Relaxed structures: Co2NiAl

In Co2NiAl, every Al atom was replaced by Mn, In or Pt. Each began in the structure of Co2NiAl, and the atoms and the lattice relaxed within its symmetry.

Co2NiMn (I4/mmm), held on the lattice of Co2NiAl, spin-polarized, relaxed in PBE (Quantum ESPRESSO):
{"group": "I4/mmm", "cell": {"a": 3.543, "c": 7.283}, "sites": [["Co", "4d", 0, 0.5, 0.25], ["Mn", "2a", 0, 0, 0], ["Ni", "2b", 0, 0, 0.5]]}
